Relaxed structures: H2CdGeO4

In H2CdGeO4, every Ge atom was replaced by Si, Ti or Sn. Each began in the structure of H2CdGeO4, and the atoms and the lattice relaxed within its symmetry.

H2CdSnO4 (Pm), held on the lattice of H2CdGeO4, relaxed in PBEsol (VASP):
{"group": "Pm", "cell": {"a": 4.575, "b": 3.04, "c": 5.14, "beta": 92.51}, "sites": [["Cd", "1a", 0.75, 0, 0.9967], ["H", "1a", 0.7499, 0, 0.4967], ["H", "1b", 0.2501, 0.5, 0.9966], ["O", "1a", 0.5193, 0, 0.3814], ["O", "1a", 0.9807, 0, 0.6121], ["O", "1b", 0.0571, 0.5, 0.1442], ["O", "1b", 0.443, 0.5, 0.8491], ["Sn", "1b", 0.2499, 0.5, 0.4967]]}
